BaYPb (I4/mmm)

This crystal was modelled from BaYBi (I4/mmm) by replacing Bi by Pb.

r2SCAN: meta-GGA DFT (VASP), gave the structure
PBEsol: plane-wave DFT (VASP), relaxed for itself
PET-MAD-S 1.6: machine-learned potential, relaxed for itself
GAM: plane-wave DFT (VASP), relaxed for itself

Computing times, on virtual CPUs of a shared Intel Xeon server
Method | k-points | One run
r2SCAN (VASP) | 7×7×7 | not given
r2SCAN (GPAW) | 7×7×7 | 14 min on 8 CPUs
PBEsol (VASP) | 7×7×7 | not given
GAM (VASP) | 7×7×7 | not given
LAK (VASP) | 7×7×7 | not given
HSE06 (VASP) | 6×6×6 | not given
PET-MAD-S 1.6 | n/a | under 1 s on 1 CPU
One run is the wall time to compute the 6-atom cell from scratch, at fixed geometry with those k-points, plus any analysis of its bands, orbitals and charges, which differs between methods. HSE06 (VASP) takes its exact exchange from every second k-point along each axis.

GAM is a nonseparable gradient functional of the Minnesota family, made for molecules, including those with transition metals. The density of states is a broadened average over interpolated bands, and can be 20% or more from the value at the Fermi level itself.

Property | r2SCAN | PBEsol | PET-MAD-S 1.6 | GAM
Formation energy (eV/atom) | −0.690 | −0.537 | −0.680 | −0.182
Volume per atom (Å³) | 38.28 | 36.45 | 37.71 | 41.08
Bulk modulus (GPa) | n/a | n/a | 33 | n/a
Density of states at E_F (states/eV per atom) | 0.33 | 0.45 | n/a | 0.59

It has no band gap in r2SCAN.

At 0 K, PET-MAD-S 1.6 finds it unstable, with imaginary vibration in a supercell of 24 atoms (down to 35i cm⁻¹).

The crystal is tetragonal (I4/mmm). Its primitive cell in POSCAR format:
BaYPb
1.0
0 -4.989 0
-4.989 0 0
2.4945 -2.4945 -9.227
Y Ba Pb
2 2 2
Direct
0.5 0 0
0 0.5 0
0.1747 0.8253 0.6506
0.8253 0.1747 0.3494
0.382 0.618 0.236
0.618 0.382 0.764